Relaxed structures: Pt3PdGeSi3

A uniaxial stress strained Pt3PdGeSi3 along [100]. Positive strain is tensile. Indices refer to the conventional cell of the ordered crystal (Pm). The atoms and the rest of the lattice relaxed, so that the only stress is the imposed one.

Pt3PdGeSi3 (Pm), relaxed in LDA (GPAW):
{"group": "Pm", "cell": {"a": 5.569, "b": 3.58, "c": 5.965, "beta": 90.14}, "sites": [["Ge", "1b", 0.3188, 0.5, 0.9132], ["Pd", "1a", 0.9959, 0, 0.807], ["Pt", "1a", 0.5075, 0, 0.685], ["Pt", "1b", 0.5017, 0.5, 0.3094], ["Pt", "1b", 0.9963, 0.5, 0.1987], ["Si", "1a", 0.1811, 0, 0.4187], ["Si", "1a", 0.6814, 0, 0.0841], ["Si", "1b", 0.8171, 0.5, 0.584]]}

Pt3PdGeSi3 (Pm), -2% uniaxial strain along [100], relaxed in LDA (GPAW):
{"group": "Pm", "cell": {"a": 5.459, "b": 3.616, "c": 5.989, "beta": 90.08}, "sites": [["Ge", "1b", 0.3204, 0.5, 0.9114], ["Pd", "1a", 0.997, 0, 0.8075], ["Pt", "1a", 0.5072, 0, 0.6842], ["Pt", "1b", 0.5006, 0.5, 0.3101], ["Pt", "1b", 0.996, 0.5, 0.1981], ["Si", "1a", 0.1794, 0, 0.4172], ["Si", "1a", 0.6812, 0, 0.0859], ["Si", "1b", 0.8181, 0.5, 0.5856]]}

Pt3PdGeSi3 (Pm), -1% uniaxial strain along [100], relaxed in LDA (GPAW):
{"group": "Pm", "cell": {"a": 5.515, "b": 3.599, "c": 5.976, "beta": 90.11}, "sites": [["Ge", "1b", 0.3197, 0.5, 0.9123], ["Pd", "1a", 0.9964, 0, 0.8073], ["Pt", "1a", 0.5073, 0, 0.6846], ["Pt", "1b", 0.5012, 0.5, 0.3098], ["Pt", "1b", 0.9962, 0.5, 0.1984], ["Si", "1a", 0.1802, 0, 0.4179], ["Si", "1a", 0.6813, 0, 0.085], ["Si", "1b", 0.8176, 0.5, 0.5848]]}

Pt3PdGeSi3 (Pm), +1% uniaxial strain along [100], relaxed in LDA (GPAW):
{"group": "Pm", "cell": {"a": 5.626, "b": 3.56, "c": 5.955, "beta": 90.17}, "sites": [["Ge", "1b", 0.3178, 0.5, 0.9141], ["Pd", "1a", 0.9953, 0, 0.8067], ["Pt", "1a", 0.5079, 0, 0.6854], ["Pt", "1b", 0.5023, 0.5, 0.3091], ["Pt", "1b", 0.9963, 0.5, 0.1991], ["Si", "1a", 0.1822, 0, 0.4194], ["Si", "1a", 0.6816, 0, 0.0832], ["Si", "1b", 0.8166, 0.5, 0.5831]]}

Pt3PdGeSi3 (Pm), +2% uniaxial strain along [100], relaxed in LDA (GPAW):
{"group": "Pm", "cell": {"a": 5.682, "b": 3.541, "c": 5.947, "beta": 90.19}, "sites": [["Ge", "1b", 0.3169, 0.5, 0.915], ["Pd", "1a", 0.9946, 0, 0.8065], ["Pt", "1a", 0.5082, 0, 0.6858], ["Pt", "1b", 0.5029, 0.5, 0.3087], ["Pt", "1b", 0.9964, 0.5, 0.1995], ["Si", "1a", 0.1832, 0, 0.4201], ["Si", "1a", 0.6818, 0, 0.0823], ["Si", "1b", 0.8161, 0.5, 0.5821]]}

Pt3PdGeSi3 (Pm), +2% uniaxial strain along [100], other dimensions held, relaxed in LDA (GPAW):
{"group": "Pm", "cell": {"a": 5.682, "b": 3.579, "c": 5.965, "beta": 90.15}, "sites": [["Ge", "1b", 0.3166, 0.5, 0.9137], ["Pd", "1a", 0.9934, 0, 0.8062], ["Pt", "1a", 0.5067, 0, 0.6856], ["Pt", "1b", 0.5043, 0.5, 0.3081], ["Pt", "1b", 0.9981, 0.5, 0.2007], ["Si", "1a", 0.1836, 0, 0.4189], ["Si", "1a", 0.6822, 0, 0.0835], ["Si", "1b", 0.815, 0.5, 0.5833]]}
